Relaxed structures: TaNbW2C4

One point defect at a time was put into TaNbW2C4: C vacancy (next to 3 Nb and 3 W); Nb-on-Ta antisite; W vacancy (site 1 of 2). The perfect cell has 32 atoms. Its lattice was held, and the atoms relaxed.

TaNbW2C4 (P3m1), relaxed in PBEsol (GPAW):
{"group": "P3m1", "cell": {"a": 3.082, "c": 10.49}, "sites": [["C", "1a", 0, 0, 0.0002], ["C", "1a", 0, 0, 0.4992], ["C", "1b", "1/3", "2/3", 0.7585], ["C", "1c", "2/3", "1/3", 0.2432], ["Nb", "1c", "2/3", "1/3", 0.6184], ["Ta", "1b", "1/3", "2/3", 0.3811], ["W", "1b", "1/3", "2/3", 0.1118], ["W", "1c", "2/3", "1/3", 0.8876]]}

A neutral C vacancy (next to 3 Nb and 3 W) in TaNbW2C4 (P3m1), 32-atom cell, relaxed in PBEsol (GPAW):
{"group": "P3m1", "cell": {"a": 6.164, "c": 10.49}, "sites": [["C", "1b", "1/3", "2/3", 0.754], ["C", "1c", "2/3", "1/3", 0.4987], ["C", "1c", "2/3", "1/3", 0.9922], ["C", "3d", 0.1631, 0.3262, 0.0076], ["C", "3d", 0.1658, 0.3316, 0.4995], ["C", "3d", 0.3332, 0.1666, 0.7581], ["C", "3d", 0.5014, 0.0028, 0.242], ["Nb", "1b", "1/3", "2/3", 0.3823], ["Nb", "3d", 0.341, 0.1705, 0.3827], ["Ta", "1a", 0, 0, 0.6182], ["Ta", "3d", 0.5002, 0.0003, 0.6185], ["W", "1a", 0, 0, 0.8884], ["W", "1b", "1/3", "2/3", 0.1108], ["W", "3d", 0.0189, 0.5094, 0.8877], ["W", "3d", 0.3505, 0.1752, 0.1087]]}

A neutral Nb-on-Ta antisite in TaNbW2C4 (P3m1), 32-atom cell, relaxed in PBEsol (GPAW):
{"group": "P3m1", "cell": {"a": 6.164, "c": 10.49}, "sites": [["C", "1a", 0, 0, 0.004], ["C", "1a", 0, 0, 0.5011], ["C", "1b", "1/3", "2/3", 0.2421], ["C", "1c", "2/3", "1/3", 0.7574], ["C", "3d", 0.166, 0.332, 0.7571], ["C", "3d", 0.3335, 0.1667, 0.2413], ["C", "3d", 0.5004, 0.0008, 0.9985], ["C", "3d", 0.5006, 0.0012, 0.5005], ["Nb", "1b", "1/3", "2/3", 0.6178], ["Nb", "1c", "2/3", "1/3", 0.381], ["Nb", "3d", "1/6", "1/3", 0.3819], ["Ta", "3d", 0.3337, 0.1668, 0.619], ["W", "1b", "1/3", "2/3", 0.8872], ["W", "1c", "2/3", "1/3", 0.112], ["W", "3d", 0.1688, 0.3376, 0.1124], ["W", "3d", 0.3285, 0.1643, 0.8883]]}

A neutral W vacancy (site 1 of 2) in TaNbW2C4 (P3m1), 32-atom cell, relaxed in PBEsol (GPAW):
{"group": "P3m1", "cell": {"a": 6.164, "c": 10.49}, "sites": [["C", "1a", 0, 0, 0.2416], ["C", "1b", "1/3", "2/3", 0.7592], ["C", "1c", "2/3", "1/3", 0.0053], ["C", "1c", "2/3", "1/3", 0.5002], ["C", "3d", 0.0038, 0.5019, 0.2416], ["C", "3d", 0.1595, 0.319, 0.991], ["C", "3d", 0.1644, 0.3288, 0.5041], ["C", "3d", 0.3489, 0.1745, 0.7548], ["Nb", "1b", "1/3", "2/3", 0.3828], ["Nb", "3d", 0.3348, 0.1674, 0.3819], ["Ta", "1a", 0, 0, 0.6315], ["Ta", "3d", 0.5021, 0.0042, 0.6207], ["W", "1b", "1/3", "2/3", 0.1125], ["W", "3d", 0.0028, 0.5014, 0.8913], ["W", "3d", 0.3172, 0.1586, 0.1074]]}
